Relaxed structures from a DFT study of interstitial W in Cu2O (Pn-3m)

They can include metastable forms and reference structures, such as a clean host or a free molecule. Learned potentials proposed many of the starting structures, and made any amorphous part.

A periodic cell (36 Cu, 18 O and 1 W atoms, charge +1, net moment 1 μB), relaxed in DD-RSH-CAM:
55
Lattice="0 -4.2466 -8.4931 -8.4931 0 4.2466 -4.2466 8.4931 0" pbc="T T T"
Cu -0.207 -4.121 -8.395
O -3.352 0.786 -7.239
Cu -2.113 -0.192 -6.351
Cu -6.434 0.186 -6.366
Cu -6.342 4.366 -6.416
Cu -4.28 2.074 -6.344
Cu -4.607 -2.834 -6.016
Cu -8.256 2.692 -5.965
O -0.9 -1.221 -5.478
O -5.247 -0.935 -5.545
O -5.279 3.266 -5.381
Cu -4.205 0.022 -4.379
Cu -10.963 1.585 -4.356
W -10.249 4.083 -4.403
Cu -6.305 -1.754 -4.274
Cu -6.316 2.205 -4.256
Cu -4.18 4.223 -4.285
Cu -1.915 -2.02 -4.186
Cu -8.396 0.057 -4.198
Cu -7.784 4.389 -4.163
O -7.041 -3.261 -3.257
O -3.112 0.999 -3.259
O -7.369 1.155 -3.166
O -7.138 5.662 -2.879
Cu -8.768 2.551 -2.793
Cu -8.272 -2.248 -2.247
Cu -4.189 2.038 -2.213
Cu -6.374 0.049 -2.12
Cu -2.106 -0.026 -2.104
Cu -4.349 6.272 -2.114
Cu -4.194 -1.958 -1.957
Cu -6.238 4.346 -1.997
Cu -10.46 4.289 -1.756
O -5.261 3.063 -1.155
O -5.415 -1.015 -0.968
O -5.335 7.389 -1.008
O -9.313 3.129 -0.896
Cu -8.566 0.061 -0.224
Cu -6.444 2.15 -0.133
Cu -4.282 0.071 0.031
Cu -10.492 2.099 0.03
Cu -2.075 2.139 0.016
Cu -10.668 6.306 0.009
Cu -4.356 4.016 0.107
Cu -6.471 6.479 0.128
Cu -8.471 4.363 0.18
O -7.634 1.209 0.857
O -3.198 1.16 1.05
O -11.686 5.238 1.095
O -7.595 5.572 1.268
Cu -6.759 -0.177 1.633
Cu -8.506 2.205 2.109
Cu -10.606 4.156 2.132
O -10.313 7.011 2.822
O -9.478 3.23 3.269

A periodic cell (36 Cu, 18 O and 1 W atoms), relaxed in DD-RSH-CAM:
55
Lattice="0 -4.2466 -8.4931 -8.4931 0 4.2466 -4.2466 8.4931 0" pbc="T T T"
Cu -0.181 -4.15 -8.417
O -3.454 0.671 -7.19
Cu -6.37 4.417 -6.456
Cu -4.315 2.051 -6.362
Cu -2.157 -0.25 -6.333
Cu -6.441 0.209 -6.327
Cu -4.66 -2.844 -6.038
Cu -8.28 2.761 -5.938
O -0.886 -1.242 -5.497
O -5.283 -0.922 -5.476
O -5.27 3.325 -5.454
W -10.262 4.009 -4.463
Cu -4.192 0.035 -4.368
Cu -6.321 -1.828 -4.26
Cu -6.29 2.271 -4.282
Cu -4.191 4.228 -4.311
Cu -1.885 -2.008 -4.174
Cu -8.364 0.094 -4.155
Cu -10.817 1.517 -4.156
Cu -7.866 4.474 -4.121
O -7.076 -3.346 -3.307
O -3.057 1.014 -3.298
O -7.313 1.201 -3.157
O -7.108 5.694 -2.859
Cu -8.768 2.557 -2.837
Cu -8.239 -2.278 -2.255
Cu -4.166 2.024 -2.257
Cu -6.379 0.039 -2.119
Cu -2.088 -0.03 -2.13
Cu -4.312 6.263 -2.068
Cu -6.226 4.343 -2.016
Cu -4.196 -1.963 -1.942
Cu -10.436 4.269 -1.803
O -5.275 3.021 -1.206
O -5.456 -1.056 -0.964
O -5.343 7.396 -0.997
O -9.251 3.206 -0.871
Cu -8.573 0.044 -0.239
Cu -6.482 2.147 -0.175
Cu -4.331 0.059 0.018
Cu -10.429 2.134 0.013
Cu -2.075 2.154 0.017
Cu -10.693 6.261 0.035
Cu -4.374 3.978 0.053
Cu -6.475 6.474 0.138
Cu -8.441 4.423 0.231
O -7.703 1.245 0.811
O -3.249 1.187 1
O -11.7 5.178 1.122
O -7.595 5.632 1.333
Cu -6.663 -0.101 1.562
Cu -8.508 2.228 2.118
Cu -10.585 4.161 2.188
O -10.377 6.956 2.807
O -9.439 3.247 3.323

A periodic cell (36 Cu, 18 O and 1 W atoms, charge +4), relaxed in DD-RSH-CAM:
55
Lattice="0 -4.2466 -8.4931 -8.4931 0 4.2466 -4.2466 8.4931 0" pbc="T T T"
O -3.177 1.095 -7.42
Cu -4.078 -2.214 -6.368
Cu -2.168 -0.053 -6.436
Cu -6.286 4.183 -6.382
Cu -4.186 2.13 -6.317
Cu -6.33 -0.26 -6.143
O -1.104 -1.183 -5.497
O -5.18 3.243 -5.272
O -5.372 -1.626 -5.052
O -9.715 3.666 -5.12
Cu -7.998 -1.791 -4.541
W -5.938 -3.195 -4.29
Cu -8.74 0.406 -4.337
Cu -6.267 2.158 -4.301
Cu -2.044 -2.128 -4.248
Cu -4.317 -0.239 -4.21
Cu -2.115 2.044 -4.234
Cu -10.732 2.273 -4.236
Cu -7.864 4.007 -4.178
Cu -4.153 4.321 -4.176
O -3.29 1.002 -3.288
O -7.431 1.185 -3.303
O -7.235 5.381 -3.027
O -11.251 5.166 -2.832
Cu -2.257 -0.053 -2.179
Cu -6.424 0.047 -2.242
Cu -4.225 2.078 -2.137
Cu -8.413 6.393 -2.075
Cu -4.333 6.397 -2.108
Cu -8.36 -2.28 -2.047
Cu -8.334 2.165 -2.037
Cu -6.199 4.289 -1.971
Cu -10.229 4.173 -1.716
O -5.362 -1.039 -1.174
O -5.496 7.359 -1.078
O -5.189 3.118 -0.977
O -9.24 3.066 -0.706
Cu -8.582 -0.053 -0.217
Cu -2.147 2.066 -0.066
Cu -4.269 -0.066 -0.046
Cu -6.349 2.086 -0.033
Cu -10.573 6.491 0.028
Cu -4.223 4.205 0.105
Cu -6.379 6.323 0.174
Cu -8.264 4.284 0.301
O -7.572 1.052 0.838
O -3.114 0.911 1.005
O -11.632 5.478 1.092
O -7.293 5.335 1.454
Cu -8.793 2.16 1.754
Cu -6.519 -0.06 1.851
Cu -10.621 4.404 2.154
Cu -8.487 6.62 2.218
O -9.614 3.27 3.174
Cu -8.447 0.129 3.656

A periodic cell (36 Cu, 18 O and 1 W atoms, charge +2), relaxed in DD-RSH-CAM:
55
Lattice="0 -4.2466 -8.4931 -8.4931 0 4.2466 -4.2466 8.4931 0" pbc="T T T"
Cu -4.259 4.277 -8.353
O -3.465 0.576 -7.054
Cu -4.276 -2.089 -6.466
Cu -6.405 4.275 -6.433
Cu -2.062 -0.26 -6.22
Cu -4.404 1.934 -6.171
O -5.245 -0.949 -5.397
O -5.302 3.329 -5.331
Cu -7.57 5.296 -4.405
Cu -6.362 -1.843 -4.262
Cu -6.345 2.221 -4.272
Cu -8.451 0.024 -4.193
Cu -4.177 -0.005 -4.213
W -9.995 4.081 -4.184
Cu -4.292 4.393 -4.184
Cu -2.138 2.003 -4.029
Cu -1.711 -1.69 -3.798
Cu -10.973 1.933 -3.583
O -7.073 -3.312 -3.278
O -8.531 3.884 -3.315
O -7.347 1.087 -3.219
O -3.248 1.019 -2.986
Cu -3.763 -1.886 -2.303
Cu -6.288 4.839 -2.318
Cu -6.288 -0.041 -2.228
Cu -4.325 2.238 -2.16
Cu -8.158 -2.196 -2.143
Cu -2.047 0.088 -1.972
Cu -8.493 1.968 -2.029
Cu -4.095 6.423 -2.032
Cu -11.025 3.892 -1.654
O -5.403 3.448 -1.343
O -5.253 -1.204 -1.25
O -9.203 -1.112 -1.094
O -5.194 7.479 -0.998
O -9.567 2.973 -0.872
Cu -6.422 2.4 -0.242
Cu -4.288 -0.086 -0.141
Cu -8.336 0.159 -0.118
Cu -10.537 6.295 -0.101
Cu -6.324 6.376 -0.06
Cu -2.154 2.086 0.047
Cu -8.518 4.192 -0.011
Cu -4.361 4.153 -0.014
O -7.451 1.398 0.907
O -7.414 5.308 0.936
O -3.292 0.986 1.004
O -11.584 5.358 1.096
Cu -6.367 0.195 1.691
Cu -8.559 6.331 1.918
Cu -8.49 2.278 2.144
Cu -6.367 4.305 2.054
Cu -10.59 4.279 2.226
O -9.764 7.459 2.762
O -9.557 3.203 3.323

A periodic cell (36 Cu and 18 O atoms), relaxed in DD-RSH-CAM:
54
Lattice="0 -4.2466 -8.4931 -8.4931 0 4.2466 -4.2466 8.4931 0" pbc="T T T"
Cu -0.004 -4.24 -8.491
O -3.176 1.081 -7.428
Cu -4.248 -2.132 -6.371
Cu -6.378 0.009 -6.362
Cu -2.13 -0.003 -6.376
Cu -4.239 2.132 -6.359
Cu -6.362 4.244 -6.36
O -5.317 -1.073 -5.317
O -1.083 -1.083 -5.318
O -9.567 3.218 -5.311
O -5.298 3.19 -5.294
Cu -8.511 -0.002 -4.258
Cu -4.261 -0.005 -4.253
Cu -6.374 -2.132 -4.245
Cu -2.137 -2.134 -4.237
Cu -6.376 2.13 -4.249
Cu -2.128 2.128 -4.238
Cu -10.619 2.151 -4.247
Cu -8.501 4.262 -4.233
Cu -4.244 4.263 -4.233
O -7.424 -3.194 -3.172
O -7.456 1.072 -3.202
O -3.207 1.067 -3.191
O -7.435 5.306 -3.156
Cu -8.501 -2.138 -2.124
Cu -4.258 -2.112 -2.116
Cu -6.391 0.014 -2.14
Cu -2.145 0.011 -2.123
Cu -8.501 2.13 -2.121
Cu -4.255 2.129 -2.118
Cu -10.605 4.243 -2.103
Cu -6.37 4.249 -2.099
Cu -4.258 6.396 -2.118
O -5.326 -1.039 -1.075
O -5.323 7.453 -1.056
O -9.546 3.191 -1.039
O -5.303 3.189 -1.043
Cu -8.52 -0.007 -0.016
Cu -4.256 0.01 -0.004
Cu -6.383 2.129 0.001
Cu -2.133 2.119 0
Cu -8.489 4.263 0.021
Cu -4.241 4.26 0.011
Cu -10.627 6.395 -0.003
Cu -6.38 6.391 0.012
O -7.464 1.069 1.042
O -3.182 1.052 1.069
O -11.682 5.34 1.071
O -7.435 5.334 1.083
Cu -6.39 0.017 2.114
Cu -8.522 2.129 2.108
Cu -10.627 4.264 2.125
Cu -8.501 6.4 2.134
O -9.575 3.182 3.176

A periodic cell (36 Cu, 18 O and 1 W atoms, charge +3, net moment 1 μB), relaxed in DD-RSH-CAM:
55
Lattice="0 -4.2466 -8.4931 -8.4931 0 4.2466 -4.2466 8.4931 0" pbc="T T T"
O -3.076 1.097 -7.506
Cu -2.151 -0.045 -6.437
Cu -4.091 2.137 -6.413
Cu -6.261 4.189 -6.377
Cu -4.134 -2.148 -6.329
Cu -6.378 -0.321 -6.146
O -1.207 -1.204 -5.404
O -5.133 3.178 -5.35
O -9.699 3.719 -5.091
O -5.38 -1.515 -5.035
Cu -8.175 -1.969 -4.469
Cu -8.717 0.346 -4.464
Cu -6.269 2.108 -4.396
Cu -2.111 1.969 -4.255
Cu -7.804 4.014 -4.302
W -5.997 -3.139 -4.21
Cu -2.169 -2.156 -4.176
Cu -4.316 -0.229 -4.158
Cu -10.613 2.352 -4.192
Cu -4.155 4.277 -4.228
O -7.43 1.133 -3.39
O -3.28 0.99 -3.242
O -7.38 5.356 -2.981
O -6.825 -2.96 -2.555
Cu -6.413 0.092 -2.228
Cu -4.224 2.113 -2.157
Cu -2.231 -0.072 -2.146
Cu -8.357 2.098 -2.139
Cu -4.355 6.376 -2.145
Cu -6.283 4.282 -1.982
Cu -8.44 6.449 -1.976
Cu -8.356 -2.156 -1.939
Cu -10.243 4.21 -1.641
O -5.339 -0.907 -1.074
O -5.5 7.299 -1.056
O -5.192 3.159 -1.014
O -9.259 2.964 -0.792
Cu -8.627 -0.078 -0.179
Cu -6.342 2.102 -0.075
Cu -2.207 2.108 -0.105
Cu -4.16 4.235 0.028
Cu -4.275 0.027 0.076
Cu -10.535 6.575 0.114
Cu -8.296 4.177 0.241
Cu -6.375 6.263 0.185
O -7.511 0.997 0.791
O -11.658 5.471 1.037
O -3.089 1 1.073
O -7.31 5.217 1.38
Cu -8.744 2.088 1.736
Cu -6.477 -0.031 1.897
Cu -10.669 4.337 2.064
Cu -8.443 6.684 2.051
O -9.645 3.226 3.081
Cu -8.358 -0.061 3.786
